Relaxed structures: Y3Sc2AlN6

In Y3Sc2AlN6, every Al atom was replaced by B, Ga or In. Each began in the structure of Y3Sc2AlN6, and the atoms and the lattice relaxed within its symmetry.

Y3Sc2AlN6 (P2/m), unstable to distortion according to a learned potential, relaxed in r2SCAN (VASP):
{"group": "P2/m", "cell": {"a": 5.767, "b": 3.287, "c": 8.119, "beta": 90.73}, "sites": [["Al", "1f", 0, 0.5, 0.5], ["N", "1b", 0, 0.5, 0], ["N", "1d", 0.5, 0, 0], ["N", "2m", 0.1472, 0, 0.648], ["N", "2n", 0.3547, 0.5, 0.3244], ["Sc", "2n", 0.3375, 0.5, 0.8329], ["Y", "1g", 0.5, 0, 0.5], ["Y", "2m", 0.1648, 0, 0.1704]]}

Y3Sc2AlN6 (P2/m), unstable to distortion according to a learned potential, relaxed in PBEsol (VASP):
{"group": "P2/m", "cell": {"a": 5.721, "b": 3.268, "c": 8.058, "beta": 90.69}, "sites": [["Al", "1f", 0, 0.5, 0.5], ["N", "1b", 0, 0.5, 0], ["N", "1d", 0.5, 0, 0], ["N", "2m", 0.1487, 0, 0.6494], ["N", "2n", 0.354, 0.5, 0.3248], ["Sc", "2n", 0.337, 0.5, 0.8328], ["Y", "1g", 0.5, 0, 0.5], ["Y", "2m", 0.1651, 0, 0.17]]}

Y3Sc2BN6 (P2/m), unstable to distortion according to a learned potential, relaxed in PBEsol (VASP):
{"group": "P2/m", "cell": {"a": 5.823, "b": 3.149, "c": 8.1, "beta": 92.45}, "sites": [["B", "1f", 0, 0.5, 0.5], ["N", "1b", 0, 0.5, 0], ["N", "1d", 0.5, 0, 0], ["N", "2m", 0.1264, 0, 0.6286], ["N", "2n", 0.3896, 0.5, 0.3106], ["Sc", "2n", 0.338, 0.5, 0.8414], ["Y", "1g", 0.5, 0, 0.5], ["Y", "2m", 0.1649, 0, 0.1787]]}

Y3Sc2GaN6 (P2/m), unstable to distortion according to a learned potential, relaxed in PBEsol (VASP):
{"group": "P2/m", "cell": {"a": 5.765, "b": 3.279, "c": 8.084, "beta": 91.35}, "sites": [["Ga", "1f", 0, 0.5, 0.5], ["N", "1b", 0, 0.5, 0], ["N", "1d", 0.5, 0, 0], ["N", "2m", 0.1512, 0, 0.6533], ["N", "2n", 0.3663, 0.5, 0.3196], ["Sc", "2n", 0.3372, 0.5, 0.8348], ["Y", "1g", 0.5, 0, 0.5], ["Y", "2m", 0.1666, 0, 0.1702]]}

Y3Sc2InN6 (P2/m), relaxed in r2SCAN (VASP):
{"group": "P2/m", "cell": {"a": 5.811, "b": 3.362, "c": 8.209, "beta": 90.15}, "sites": [["In", "1f", 0, 0.5, 0.5], ["N", "1b", 0, 0.5, 0], ["N", "1d", 0.5, 0, 0], ["N", "2m", 0.1714, 0, 0.6722], ["N", "2n", 0.3496, 0.5, 0.326], ["Sc", "2n", 0.3367, 0.5, 0.8344], ["Y", "1g", 0.5, 0, 0.5], ["Y", "2m", 0.166, 0, 0.1664]]}

Y3Sc2InN6 (P2/m), relaxed in PBEsol (VASP):
{"group": "P2/m", "cell": {"a": 5.769, "b": 3.337, "c": 8.147, "beta": 90.2}, "sites": [["In", "1f", 0, 0.5, 0.5], ["N", "1b", 0, 0.5, 0], ["N", "1d", 0.5, 0, 0], ["N", "2m", 0.1723, 0, 0.6732], ["N", "2n", 0.3513, 0.5, 0.3252], ["Sc", "2n", 0.3367, 0.5, 0.8348], ["Y", "1g", 0.5, 0, 0.5], ["Y", "2m", 0.166, 0, 0.1665]]}
